Relaxed structures: WMoSi4

Biaxial strain was applied to WMoSi4 in the (010) plane. Positive strain is tensile. Indices refer to the conventional cell of the ordered crystal (P2). On the hexagonal axes of the simpler crystal in which Mo and W aren't told apart, (010) is of the type {11-20}. The atoms and the rest of the lattice relaxed, so that the only stress is the imposed one.

WMoSi4 (P2), -1.6% biaxial strain in the (010) plane, relaxed in PBEsol (VASP):
{"group": "P2", "cell": {"a": 6.482, "b": 4.616, "c": 7.8, "beta": 90.0}, "sites": [["Mo", "1a", 0, 0.5001, 0], ["Mo", "2e", 0.3335, 0.2498, 0.2499], ["Si", "2e", 0.0007, 0.4988, 0.3355], ["Si", "2e", 0.0007, 0.0012, 0.1637], ["Si", "2e", 0.333, 0.7542, 0.0815], ["Si", "2e", 0.3331, 0.2463, 0.9183], ["Si", "2e", 0.3333, 0.7444, 0.4179], ["Si", "2e", 0.3334, 0.2551, 0.5823], ["W", "1b", 0, 0.9999, 0.5], ["W", "2e", 0.3331, 0.7502, 0.7501]]}

WMoSi4 (P2), -0.8% biaxial strain in the (010) plane, relaxed in PBEsol (VASP):
{"group": "P2", "cell": {"a": 6.534, "b": 4.597, "c": 7.864, "beta": 90.0}, "sites": [["Mo", "1a", 0, 0.5002, 0], ["Mo", "2e", 0.3334, 0.2498, 0.2499], ["Si", "2e", 0.0006, 0.4989, 0.3355], ["Si", "2e", 0.0006, 0.0011, 0.1637], ["Si", "2e", 0.3331, 0.7539, 0.0816], ["Si", "2e", 0.3332, 0.2466, 0.9183], ["Si", "2e", 0.3334, 0.7447, 0.4179], ["Si", "2e", 0.3335, 0.2547, 0.5823], ["W", "1b", 0, 0.9999, 0.5], ["W", "2e", 0.3332, 0.7502, 0.7501]]}

WMoSi4 (P2), +0.8% biaxial strain in the (010) plane, relaxed in PBEsol (VASP):
{"group": "P2", "cell": {"a": 6.64, "b": 4.56, "c": 7.991, "beta": 90.0}, "sites": [["Mo", "1a", 0, 0.5003, 0], ["Mo", "2e", 0.3333, 0.2499, 0.2499], ["Si", "2e", 0.0004, 0.499, 0.3356], ["Si", "2e", 0.0005, 0.001, 0.1636], ["Si", "2e", 0.3333, 0.7534, 0.0818], ["Si", "2e", 0.3333, 0.2472, 0.918], ["Si", "2e", 0.3335, 0.7453, 0.4177], ["Si", "2e", 0.3335, 0.254, 0.5826], ["W", "1b", 0, 0.9998, 0.5], ["W", "2e", 0.3333, 0.7501, 0.7501]]}

WMoSi4 (P2), +1.6% biaxial strain in the (010) plane, relaxed in PBEsol (VASP):
{"group": "P2", "cell": {"a": 6.692, "b": 4.543, "c": 8.054, "beta": 90.0}, "sites": [["Mo", "1a", 0, 0.5003, 0], ["Mo", "2e", 0.3332, 0.2499, 0.2499], ["Si", "2e", 0.0003, 0.4991, 0.3357], ["Si", "2e", 0.0004, 0.0009, 0.1635], ["Si", "2e", 0.3332, 0.2475, 0.9178], ["Si", "2e", 0.3333, 0.7532, 0.0819], ["Si", "2e", 0.3334, 0.2537, 0.5827], ["Si", "2e", 0.3334, 0.7456, 0.4176], ["W", "1b", 0, 0.9997, 0.5], ["W", "2e", 0.3333, 0.7501, 0.7502]]}

WMoSi4 (P2), +1.6% biaxial strain in the (010) plane, other dimensions held, relaxed in PBEsol (VASP):
{"group": "P2", "cell": {"a": 6.692, "b": 4.579, "c": 8.054, "beta": 90.0}, "sites": [["Mo", "1a", 0, 0.5002, 0], ["Mo", "2e", 0.3333, 0.2499, 0.2499], ["Si", "2e", 0.0003, 0.4991, 0.3357], ["Si", "2e", 0.0004, 0.0009, 0.1636], ["Si", "2e", 0.3332, 0.2474, 0.9179], ["Si", "2e", 0.3333, 0.7533, 0.0818], ["Si", "2e", 0.3334, 0.2538, 0.5827], ["Si", "2e", 0.3334, 0.7455, 0.4176], ["W", "1b", 0, 0.9998, 0.5], ["W", "2e", 0.3333, 0.7501, 0.7501]]}
